Crystal record: Ti3Ta2NbV3Ru3 (Cmm2)

Ti3Ta2NbV3Ru3 was modelled from TiNbMnRu (P4mm) by replacing 66.7% of the Nb by Ta in an ordered pattern, then replacing Mn by V.

We optimised the atoms and lattice with plane-wave r2SCAN, keeping the symmetry. For comparison we relaxed it with PBEsol and the machine-learned potential PET-OMat-S.

Computing times, on virtual CPUs of a shared AMD EPYC server
Method | k-points | One run
r2SCAN | 7×5×7 | 2.2 min on 1 CPU
PBEsol | 7×5×7 | 84 s on 1 CPU
r2SCAN+rVV10 | 7×5×7 | 85 s on 1 CPU
PET-OMat-S | n/a | under 1 s on 1 CPU
One run is the wall time to compute the 12-atom cell from scratch, at fixed geometry with those k-points, plus any analysis of its bands, orbitals and charges, which differs between methods.

The density of states is a broadened average over interpolated bands, and can be 20% or more from the value at the Fermi level itself.

The crystal is orthorhombic (Cmm2). Its primitive cell in POSCAR format:
Ti3Ta2NbV3Ru3
1.0
-3.092 -3.092 0
0 0 -6.3422
3.0921 -6.1841 0
Ti V Nb Ta Ru
3 3 1 2 3
Direct
0 0.0098 0
0.3333 0.0082 0.3334
0.6667 0.0082 0.6666
0.5 0.7613 0
0.8337 0.7609 0.3326
0.1663 0.7609 0.6674
0 0.5085 0
0.3328 0.5054 0.3344
0.6672 0.5054 0.6656
0.5 0.2556 0
0.8332 0.2551 0.3335
0.1668 0.2551 0.6665

At 0 K, r2SCAN finds no imaginary vibration at the zone centre.

Property | r2SCAN | PBEsol | PET-OMat-S
Formation energy (eV/atom) | −0.359 | −0.318 | −0.313
Volume per atom (Å³) | 15.16 | 14.83 | 15.39
Bulk modulus (GPa) | n/a | 208 | 186
Density of states within 0.4 eV of E_F (states/eV per atom) | 0.91 | 0.94 | n/a
Shear modulus (GPa) | n/a | 91 | 72
Debye temperature from elasticity (K) | n/a | 412 | 370
Highest phonon at Γ (cm⁻¹) | 319 | 317 | 301

It has no band gap in r2SCAN.